Relaxed structures: HgZn2SSe2

In HgZn2SSe2, one Se atom in 10 (next to 4 Zn) was replaced by As or Br. All runs used one cell of 30 atoms, in which the atoms and the lattice relaxed.

HgZn2SSe2 (Imm2), relaxed in r2SCAN+D4:
{"group": "Imm2", "cell": {"a": 4.006, "b": 4.042, "c": 17.365}, "sites": [["Hg", "2a", 0, 0, 0.0059], ["S", "2b", 0, 0.5, 0.0958], ["Se", "2b", 0, 0.5, 0.4068], ["Se", "2b", 0, 0.5, 0.7469], ["Zn", "2a", 0, 0, 0.3277], ["Zn", "2a", 0, 0, 0.6669]]}

As substituting for Se (next to 4 Zn) in HgZn2SSe2 (Imm2), 1 in 10, relaxed in r2SCAN:
30
Lattice="-4.0735 -7.9981 0 -8.131 3.9909 0 2.0287 -5.9945 -8.7326" pbc="T T T"
Se -2.034 -11.959 -7.095
Se -6.11 -7.983 -7.1
Se -2.04 -7.996 -7.112
Se -6.101 -4.019 -7.1
Se -2.046 -4.034 -7.095
Zn -8.134 -8.043 -5.69
Zn -4.072 -8.009 -5.729
Zn -8.138 -3.993 -5.729
Zn -4.077 -3.959 -5.69
Zn -0.003 -3.997 -5.726
Se -4.057 -9.999 -4.302
Se -8.131 -5.996 -4.311
Se -4.08 -6.006 -4.311
Se -8.154 -2.003 -4.302
As -4.069 -2.002 -4.307
Zn -6.054 -2.008 -2.975
Zn -2.084 -1.996 -2.975
Zn -10.158 -5.999 -2.912
Zn -6.105 -6.001 -2.906
Zn -2.053 -6.003 -2.912
S -6.137 -4 -1.661
S -2.035 -4 -1.668
S -6.102 -0.004 -1.668
S -2.001 -0.004 -1.661
S -10.171 -4.006 -1.649
Hg -4.07 -7.983 -0.07
Hg -8.141 -4.019 -0.07
Hg -4.088 -3.994 -0.149
Hg -8.134 -0.007 -0.134
Hg -4.049 -0.01 -0.149

As substituting for Se (next to 4 Zn) in HgZn2SSe2 (Imm2), 1 in 10, relaxed in PBEsol:
30
Lattice="-4.048 -7.9555 0 -8.0831 3.9712 0 2.0176 -5.9634 -8.6549" pbc="T T T"
Se -2.027 -7.954 -7.055
Se -2.017 -11.895 -7.038
Se -6.075 -7.941 -7.043
Se -6.062 -3.996 -7.043
Se -2.036 -4.014 -7.038
Zn -4.048 -7.969 -5.683
Zn -8.088 -3.968 -5.683
Zn -0.003 -3.976 -5.683
Zn -8.085 -7.993 -5.638
Zn -4.051 -3.944 -5.638
Se -4.031 -9.949 -4.262
Se -8.08 -5.959 -4.272
Se -4.056 -5.978 -4.272
Se -8.105 -1.989 -4.262
As -4.044 -1.991 -4.269
Zn -10.095 -5.966 -2.881
Zn -6.068 -5.969 -2.874
Zn -2.042 -5.972 -2.881
Zn -6.024 -1.995 -2.942
Zn -2.065 -1.987 -2.942
S -10.11 -3.983 -1.627
S -6.099 -3.976 -1.642
S -2.023 -3.977 -1.648
S -6.065 -0.004 -1.648
S -1.989 -0.006 -1.642
Hg -4.063 -3.972 -0.151
Hg -4.025 -0.01 -0.151
Hg -4.045 -7.94 -0.072
Hg -8.092 -3.997 -0.072
Hg -8.086 -0.005 -0.134

As substituting for Se (next to 4 Zn) in HgZn2SSe2 (Imm2), 1 in 10, relaxed in r2SCAN+D4:
30
Lattice="-4.0554 -7.9689 0 -8.0997 3.9789 0 2.0222 -5.9739 -8.6977" pbc="T T T"
Se -2.022 -11.915 -7.067
Se -6.085 -7.953 -7.07
Se -2.03 -7.968 -7.083
Se -6.075 -4.004 -7.07
Se -2.037 -4.02 -7.067
Zn -8.101 -8.01 -5.664
Zn -4.054 -7.98 -5.706
Zn -8.105 -3.976 -5.706
Zn -0.002 -3.983 -5.705
Zn -4.058 -3.947 -5.664
Se -4.038 -9.964 -4.285
Se -8.097 -5.971 -4.293
Se -4.062 -5.986 -4.293
Se -8.122 -1.993 -4.285
As -4.052 -1.994 -4.29
Zn -6.032 -1.999 -2.964
Zn -2.072 -1.989 -2.964
Zn -10.116 -5.976 -2.899
Zn -6.08 -5.978 -2.894
Zn -2.044 -5.981 -2.899
S -6.113 -3.983 -1.656
S -2.026 -3.984 -1.663
S -6.078 -0.004 -1.663
S -1.991 -0.005 -1.656
S -10.13 -3.989 -1.643
Hg -4.072 -3.978 -0.15
Hg -4.032 -0.01 -0.15
Hg -4.051 -7.954 -0.069
Hg -8.109 -4.003 -0.069
Hg -8.102 -0.004 -0.133

Br substituting for Se (next to 4 Zn) in HgZn2SSe2 (Imm2), 1 in 10, relaxed in r2SCAN:
30
Lattice="-4.0863 -8.0644 0 -8.1725 4.0321 0 2.0431 -6.0483 -8.8254" pbc="T T T"
Se -2.062 -12.109 -7.174
Se -6.108 -8.086 -7.178
Se -6.151 -4.01 -7.178
Se -2.024 -4.02 -7.174
Se -2.043 -8.064 -7.143
Zn -8.169 -7.875 -5.936
Zn -4.09 -4.221 -5.936
Zn -4.084 -8.059 -5.774
Zn -8.175 -4.038 -5.774
Zn 0 -4.032 -5.773
Se -4.076 -10.081 -4.363
Se -8.183 -2.015 -4.363
Br -4.086 -2.016 -4.358
Se -4.087 -6.051 -4.343
Se -8.172 -6.045 -4.343
Zn -10.219 -6.056 -2.953
Zn -6.129 -6.048 -2.956
Zn -2.04 -6.04 -2.953
Zn -6.312 -2.014 -2.807
Zn -1.861 -2.018 -2.807
S -10.216 -4.032 -1.728
S -6.119 -4.041 -1.696
S -2.057 -4.039 -1.687
S -6.116 0.007 -1.687
S -2.053 0.009 -1.696
Hg -4.058 -8.051 -0.138
Hg -8.201 -4.046 -0.138
Hg -4.097 -4.009 -0.083
Hg -8.173 0 -0.096
Hg -4.076 -0.023 -0.083

Br substituting for Se (next to 4 Zn) in HgZn2SSe2 (Imm2), 1 in 10, relaxed in PBEsol:
30
Lattice="-4.0629 -8.0194 0 -8.126 4.0098 0 2.0316 -6.0146 -8.7381" pbc="T T T"
Se -2.051 -12.047 -7.115
Se -6.071 -8.041 -7.118
Se -2.031 -8.019 -7.085
Se -6.118 -3.988 -7.118
Se -2.012 -3.992 -7.115
Zn -8.122 -7.844 -5.873
Zn -4.066 -4.185 -5.873
Zn -4.059 -8.009 -5.722
Zn -8.13 -4.02 -5.722
Zn 0 -4.01 -5.721
Se -4.053 -10.023 -4.322
Se -8.127 -6.013 -4.295
Se -4.062 -6.016 -4.295
Se -8.136 -2.006 -4.322
Br -4.063 -2.005 -4.314
Zn -10.164 -6.021 -2.916
Zn -6.094 -6.015 -2.92
Zn -2.024 -6.008 -2.916
Zn -6.265 -2.003 -2.78
Zn -1.861 -2.007 -2.78
S -10.157 -4.01 -1.699
S -6.079 -4.02 -1.668
S -2.044 -4.018 -1.658
S -6.082 0.008 -1.658
S -2.047 0.01 -1.668
Hg -4.041 -8.011 -0.144
Hg -8.148 -4.018 -0.144
Hg -4.069 -3.993 -0.083
Hg -8.126 0 -0.098
Hg -4.057 -0.017 -0.083

Br substituting for Se (next to 4 Zn) in HgZn2SSe2 (Imm2), 1 in 10, relaxed in r2SCAN+D4:
30
Lattice="-4.0695 -8.0297 0 -8.1388 4.0148 0 2.0347 -6.0223 -8.7947" pbc="T T T"
Se -6.081 -8.053 -7.152
Se -6.127 -3.992 -7.152
Se -2.054 -12.061 -7.148
Se -2.035 -8.03 -7.117
Se -2.015 -3.999 -7.148
Zn -8.135 -7.847 -5.913
Zn -4.073 -4.198 -5.913
Zn -4.067 -8.023 -5.754
Zn -8.141 -4.022 -5.754
Zn 0 -4.015 -5.753
Se -4.061 -10.037 -4.348
Se -8.138 -6.021 -4.327
Se -4.07 -6.024 -4.327
Se -8.148 -2.007 -4.348
Br -4.069 -2.007 -4.342
Zn -10.178 -6.03 -2.943
Zn -6.104 -6.022 -2.945
Zn -2.031 -6.015 -2.943
Zn -6.281 -2.005 -2.799
Zn -1.858 -2.01 -2.799
S -10.174 -4.015 -1.723
S -6.09 -4.025 -1.691
S -2.05 -4.023 -1.681
S -6.089 0.008 -1.681
S -2.048 0.01 -1.691
Hg -4.044 -8.018 -0.142
Hg -8.164 -4.027 -0.142
Hg -4.078 -3.994 -0.08
Hg -8.139 0 -0.097
Hg -4.061 -0.021 -0.08
